Relaxed structures: TaNbCN

In TaNbCN, every Ta atom was replaced by V, Mo or W. Each began in the structure of TaNbCN, and the atoms and the lattice relaxed within its symmetry.

TaNbCN (Pm), unstable to distortion according to a learned potential, relaxed in LDA (VASP):
{"group": "Pm", "cell": {"a": 5.603, "b": 3.212, "c": 5.831, "beta": 90.21}, "sites": [["C", "1a", 0.3351, 0, 0.6405], ["C", "1b", 0.8368, 0.5, 0.6267], ["N", "1a", 0.6634, 0, 0.1381], ["N", "1b", 0.1646, 0.5, 0.1338], ["Nb", "1b", 0.1714, 0.5, 0.4801], ["Nb", "1b", 0.8327, 0.5, 0.9718], ["Ta", "1a", 0.3326, 0, 0.9874], ["Ta", "1a", 0.6634, 0, 0.4817]]}

VNbCN (Pmm2), relaxed in r2SCAN (VASP):
{"group": "Pmm2", "cell": {"a": 3.527, "b": 4.27, "c": 6.142}, "sites": [["C", "1a", 0, 0, 0.3485], ["C", "1c", 0.5, 0, 0.821], ["N", "1b", 0, 0.5, 0.655], ["N", "1d", 0.5, 0.5, 0.1755], ["Nb", "1c", 0.5, 0, 0.17], ["Nb", "1d", 0.5, 0.5, 0.8292], ["V", "1a", 0, 0, 0.6645], ["V", "1b", 0, 0.5, 0.3363]]}

VNbCN (Pmm2), relaxed in PBEsol (Quantum ESPRESSO):
{"group": "Pmm2", "cell": {"a": 3.502, "b": 4.234, "c": 6.121}, "sites": [["C", "1a", 0, 0, 0.3495], ["C", "1c", 0.5, 0, 0.8204], ["N", "1b", 0, 0.5, 0.6539], ["N", "1d", 0.5, 0.5, 0.1761], ["Nb", "1c", 0.5, 0, 0.1693], ["Nb", "1d", 0.5, 0.5, 0.8298], ["V", "1a", 0, 0, 0.6647], ["V", "1b", 0, 0.5, 0.3362]]}

VNbCN (Pmm2), relaxed in LDA (VASP):
{"group": "Pmm2", "cell": {"a": 3.484, "b": 4.21, "c": 6.084}, "sites": [["C", "1a", 0, 0, 0.3496], ["C", "1c", 0.5, 0, 0.8203], ["N", "1b", 0, 0.5, 0.6542], ["N", "1d", 0.5, 0.5, 0.1759], ["Nb", "1c", 0.5, 0, 0.1696], ["Nb", "1d", 0.5, 0.5, 0.8294], ["V", "1a", 0, 0, 0.6646], ["V", "1b", 0, 0.5, 0.3364]]}

VNbCN (Pmm2), relaxed in PBE (CP2K):
{"group": "Pmm2", "cell": {"a": 3.547, "b": 4.292, "c": 6.177}, "sites": [["C", "1a", 0, 0, 0.3488], ["C", "1c", 0.5, 0, 0.8208], ["N", "1b", 0, 0.5, 0.6545], ["N", "1d", 0.5, 0.5, 0.1759], ["Nb", "1c", 0.5, 0, 0.1701], ["Nb", "1d", 0.5, 0.5, 0.8293], ["V", "1a", 0, 0, 0.6645], ["V", "1b", 0, 0.5, 0.3361]]}

MoNbCN (Pm), relaxed in PBEsol (Quantum ESPRESSO):
{"group": "Pm", "cell": {"a": 5.153, "b": 2.969, "c": 5.717, "beta": 107.48}, "sites": [["C", "1a", 0.2686, 0, 0.6877], ["C", "1b", 0.7649, 0.5, 0.6847], ["Mo", "1a", 0.6785, 0, 0.9245], ["Mo", "1a", 0.8552, 0, 0.4365], ["N", "1a", 0.4361, 0, 0.184], ["N", "1b", 0.9288, 0.5, 0.1779], ["Nb", "1b", 0.1795, 0.5, 0.922], ["Nb", "1b", 0.3483, 0.5, 0.4426]]}

MoNbCN (Pm), relaxed in LDA (VASP):
{"group": "Pm", "cell": {"a": 5.127, "b": 2.954, "c": 5.69, "beta": 107.5}, "sites": [["C", "1a", 0.2684, 0, 0.6868], ["C", "1b", 0.7651, 0.5, 0.6855], ["Mo", "1a", 0.6785, 0, 0.9252], ["Mo", "1a", 0.8535, 0, 0.4366], ["N", "1a", 0.4358, 0, 0.1834], ["N", "1b", 0.9294, 0.5, 0.1785], ["Nb", "1b", 0.1796, 0.5, 0.922], ["Nb", "1b", 0.3499, 0.5, 0.4418]]}

MoNbCN (Pm), relaxed in PBE (CP2K):
{"group": "Pm", "cell": {"a": 5.213, "b": 3.006, "c": 5.779, "beta": 107.51}, "sites": [["C", "1a", 0.2687, 0, 0.6878], ["C", "1b", 0.7647, 0.5, 0.6845], ["Mo", "1a", 0.6784, 0, 0.9239], ["Mo", "1a", 0.8553, 0, 0.4365], ["N", "1a", 0.436, 0, 0.1845], ["N", "1b", 0.929, 0.5, 0.178], ["Nb", "1b", 0.1793, 0.5, 0.9214], ["Nb", "1b", 0.3485, 0.5, 0.4436]]}

WNbCN (Pm), relaxed in r2SCAN (VASP):
{"group": "Pm", "cell": {"a": 5.289, "b": 3.03, "c": 5.989, "beta": 104.95}, "sites": [["C", "1a", 0.4692, 0, 0.6965], ["C", "1b", 0.9634, 0.5, 0.6863], ["N", "1a", 0.584, 0, 0.147], ["N", "1b", 0.1122, 0.5, 0.1249], ["Nb", "1b", 0.2297, 0.5, 0.4678], ["Nb", "1b", 0.7088, 0.5, 0.9403], ["W", "1a", 0.208, 0, 0.9159], ["W", "1a", 0.7249, 0, 0.4813]]}

WNbCN (Pm), relaxed in PBEsol (Quantum ESPRESSO):
{"group": "Pm", "cell": {"a": 5.267, "b": 3.008, "c": 5.945, "beta": 104.84}, "sites": [["C", "1a", 0.4719, 0, 0.6982], ["C", "1b", 0.9634, 0.5, 0.6866], ["N", "1a", 0.577, 0, 0.1459], ["N", "1b", 0.1135, 0.5, 0.1236], ["Nb", "1b", 0.2324, 0.5, 0.469], ["Nb", "1b", 0.7093, 0.5, 0.942], ["W", "1a", 0.2071, 0, 0.914], ["W", "1a", 0.7254, 0, 0.4807]]}

WNbCN (Pm), relaxed in LDA (VASP):
{"group": "Pm", "cell": {"a": 5.244, "b": 2.993, "c": 5.907, "beta": 104.36}, "sites": [["C", "1a", 0.4725, 0, 0.6979], ["C", "1b", 0.9647, 0.5, 0.6868], ["N", "1a", 0.5759, 0, 0.1453], ["N", "1b", 0.1099, 0.5, 0.1245], ["Nb", "1b", 0.2343, 0.5, 0.4687], ["Nb", "1b", 0.7086, 0.5, 0.9421], ["W", "1a", 0.2065, 0, 0.9147], ["W", "1a", 0.7276, 0, 0.48]]}

WNbCN (Pm), relaxed in PBE (CP2K):
{"group": "Pm", "cell": {"a": 5.315, "b": 3.033, "c": 5.994, "beta": 104.96}, "sites": [["C", "1a", 0.4721, 0, 0.6988], ["C", "1b", 0.9633, 0.5, 0.6855], ["N", "1a", 0.5747, 0, 0.1485], ["N", "1b", 0.1155, 0.5, 0.1214], ["Nb", "1b", 0.2319, 0.5, 0.4678], ["Nb", "1b", 0.7099, 0.5, 0.9432], ["W", "1a", 0.2083, 0, 0.9134], ["W", "1a", 0.7244, 0, 0.4814]]}

MoNbCN (Pm), held on the lattice of TaNbCN, relaxed in r2SCAN (VASP):
{"group": "Pm", "cell": {"a": 5.706, "b": 3.262, "c": 5.851, "beta": 90.78}, "sites": [["C", "1a", 0.35, 0, 0.6434], ["C", "1b", 0.8287, 0.5, 0.6265], ["Mo", "1a", 0.3315, 0, 0.9771], ["Mo", "1a", 0.6656, 0, 0.4737], ["N", "1a", 0.6643, 0, 0.1372], ["N", "1b", 0.1601, 0.5, 0.1391], ["Nb", "1b", 0.1706, 0.5, 0.4844], ["Nb", "1b", 0.8292, 0.5, 0.9785]]}

MoNbCN (Pm), held on the lattice of TaNbCN, relaxed in PBEsol (Quantum ESPRESSO):
{"group": "Pm", "cell": {"a": 5.632, "b": 3.229, "c": 5.853, "beta": 90.22}, "sites": [["C", "1a", 0.3483, 0, 0.6434], ["C", "1b", 0.8276, 0.5, 0.6288], ["Mo", "1a", 0.3319, 0, 0.9771], ["Mo", "1a", 0.6662, 0, 0.4734], ["N", "1a", 0.6613, 0, 0.1389], ["N", "1b", 0.1643, 0.5, 0.1372], ["Nb", "1b", 0.1705, 0.5, 0.4815], ["Nb", "1b", 0.8299, 0.5, 0.9797]]}

MoNbCN (Pm), held on the lattice of TaNbCN, relaxed in LDA (VASP):
{"group": "Pm", "cell": {"a": 5.601, "b": 3.213, "c": 5.832, "beta": 90.15}, "sites": [["C", "1a", 0.3477, 0, 0.6433], ["C", "1b", 0.8276, 0.5, 0.6291], ["Mo", "1a", 0.3323, 0, 0.9771], ["Mo", "1a", 0.6662, 0, 0.4734], ["N", "1a", 0.6614, 0, 0.139], ["N", "1b", 0.1644, 0.5, 0.137], ["Nb", "1b", 0.1704, 0.5, 0.481], ["Nb", "1b", 0.83, 0.5, 0.9801]]}

MoNbCN (Pm), held on the lattice of TaNbCN, relaxed in PBE (CP2K):
{"group": "Pm", "cell": {"a": 5.719, "b": 3.266, "c": 5.871, "beta": 90.52}, "sites": [["C", "1a", 0.3512, 0, 0.6437], ["C", "1b", 0.8293, 0.5, 0.6268], ["Mo", "1a", 0.3306, 0, 0.978], ["Mo", "1a", 0.6662, 0, 0.4738], ["N", "1a", 0.6607, 0, 0.1375], ["N", "1b", 0.1614, 0.5, 0.1381], ["Nb", "1b", 0.1715, 0.5, 0.484], ["Nb", "1b", 0.8292, 0.5, 0.9781]]}
